Computed properties of Mn2Hf3S8 (C2/m)

This crystal was modelled from Mn2Zr3S8 (C2/m) by replacing Zr by Hf.

Method
VASP relaxed the cell in HSE06, with PBE PAW potentials (S, Mn_pv, Hf_pv), a 500 eV cutoff, Gaussian smearing of 0.1 eV, 25% exact exchange screened at 0.2 1/Å, and energies, forces and stresses corrected to twice the k-points along each axis by r2SCAN's change. A copy was also relaxed with r2SCAN (VASP) and the machine-learned potential PET-OMat-S.

Computing times, on virtual CPUs of a shared Intel Xeon server
Method | k-points | One run
HSE06 (VASP) | 2×2×2 | not given
r2SCAN (VASP) | 5×5×5 | not given
PET-OMat-S | n/a | under 1 s on 1 CPU
PBEsol+DMFT (w2dynamics) | 6×6×6 | 19 min on 8 CPUs
One run is the wall time to compute the 13-atom cell from scratch, at fixed geometry with those k-points, plus any analysis of its bands, orbitals and charges, which differs between methods. Semilocal runs correct the energies, forces and stresses of HSE06 (VASP) for a coarse k-mesh, and a single run's time leaves them out. DMFT's k-points and times are for primitive cells, which can have fewer atoms, and one run covers its bands and all the iterations of its loop.

The formation energy's elemental references include antiferromagnetic fcc Mn and the S8 molecule. The HSE06 k-mesh is coarse, which can put its gap about 0.1 eV off. The spins were started parallel, and another order may lie lower.

Properties
Property | Method and value
Band gap (eV) | HSE06 gives 1.51, r2SCAN gives 0.66
Formation energy (eV/atom) | HSE06 gives −1.528, r2SCAN gives −1.579, PET-OMat-S gives −1.241
Spin moment per atom (μB) | HSE06 gives 0.77, r2SCAN gives 0.77
Volume per atom (Å³) | HSE06 gives 21.63, r2SCAN gives 21.34, PET-OMat-S gives 21.50

In HSE06 the conduction edge is mainly Hf d. PBEsol in the program GPAW disagrees on the band gap, giving 0.00 eV. Local-orbital PBEsol in the program SIESTA disagrees on the band gap, giving 0.15 eV. Dynamical mean-field theory (PBEsol+DMFT in w2dynamics; U = 6 eV and J = 0.76 eV on Mn d; a static U of 3 eV on S p) describes the paramagnet at 600 K. Such results depend on U and J, and a gap is typically 0.6 eV off. The paramagnet is an insulator, whose states are 24% Mn d just below the gap and 4% just above. It has a gap of about 1.2 eV and unscreened d moments of up to 4.8 μB.

Stability
At 0 K, PET-OMat-S finds no imaginary vibration in a supercell of 26 atoms.

Structure
{"space_group": "C2/m (No. 12)", "abc_angstrom": [12.138, 7.291, 6.399], "angles": [90, 96.73, 90], "sites": [["S", "4i", 0.1151, 0, 0.3524], ["S", "4i", 0.6177, 0, 0.3802], ["S", "8j", 0.3757, 0.2627, 0.1461], ["Mn", "4i", 0.7176, 0, 0.0699], ["Hf", "2a", 0, 0, 0], ["Hf", "4h", 0, 0.2541, 0.5]]}